Magnetic moments of NbCo5O8 (R-3m)

The starting structure is that of Co5SbO8 (R-3m), with Sb replaced by Nb.

Method
VASP relaxed the atoms and the lattice in PBE+U, with PBE PAW potentials (O, Co, Nb_pv), a 520 eV cutoff, Gaussian smearing of 0.05 eV, U = 3.32 eV on Co d and 5×5×5 k-points along the computed cell's own vectors. r2SCAN was run once at that geometry, with no U, from the same starting spins. The spins are collinear and spin–orbit coupling is left out, so no moment has an orbital part. An atom's moment is the part within a sphere round it, so the atoms' moments needn't add up to the cell's. In a test, such moments on V to Ni lay typically 0.2 to 0.4 μB from measured ordered moments. In a test, a search of spin orders like the one below ended with antiparallel spins for three in four known antiferromagnets, and with parallel ones for seven in eight ferromagnets.

Computing times, on virtual CPUs of a shared server
Method | k-points | Work | Runs | Total CPU time
PBE+U (VASP) | 5×5×5 | 1 cell of 14 atoms, relaxed | 38 | 35 h
r2SCAN (VASP) | 5×5×5 | 1 cell of 14 atoms, fixed geometry | 1 | 29 min
A total includes any relaxation, mostly from another method's geometry, and further runs for band edges, spin states, other properties or references, whose cells and meshes can differ.

A machine-learned potential finds that the relaxed structure, once disturbed, distorts and gains about 8 meV per atom or more. In a metal, r2SCAN tends to overstate moments. The PBE+U formation energy is against the pure elements, each relaxed by the same method but with no U on Co. It includes the fitted corrections of Wang et al. (2021) that the Materials Project uses: −0.687 eV for each O and −1.638 eV for each Co. In a test on known compounds, such values lay typically 0.05 eV per atom from measured enthalpies, and over 0.18 in one case of ten. It doesn't show whether the crystal is stable against other compounds.

Results
Net spin moment of the 14-atom cell: PBE+U gives 2.00 μB, r2SCAN gives 2.04 μB
Formation energy: PBE+U gives −1.733 eV/atom
Volume: PBE+U gives 11.19 Å³ per atom

In PBE+U the state given has antiparallel spins that don't cancel, and no gap or one of under 0.1 eV. Its spins started with sizes of 4 μB on Co. The crystal was first relaxed from a start with parallel spins, and two other patterns of signs were then tried at that geometry. The lower lay 51 meV per atom of Co below the first state, so it was relaxed in its turn and is the one given. The first had parallel spins, with a net moment of 14.00 μB for this cell. An order that wasn't tried may lie lower. The relaxation kept the symmetry of the atoms and their starting spins. Any distortions of under 0.02 Å were then averaged out.

Structure
The crystal is trigonal, R-3m (No. 166, hexagonal axes), with a = 6.040 Å, c = 14.879 Å. These and the sites are of the conventional cell, and the computed one has 14 atoms.

Element | Site | Position | Spin moment in PBE+U (μB) | Spin moment in r2SCAN (μB)
O | 18h | 0.1566, 0.3132, 0.0802 | 0.00 | 0.00
O | 6c | 0, 0, 0.2363 | −0.06 | 0.01
Co | 6c | 0, 0, 0.3672 | −2.71 | −2.69
Co | 9d | 0, 1/2, 1/2 | 2.57 | 2.53
Nb | 3a | 0, 0, 0 | −0.06 | −0.08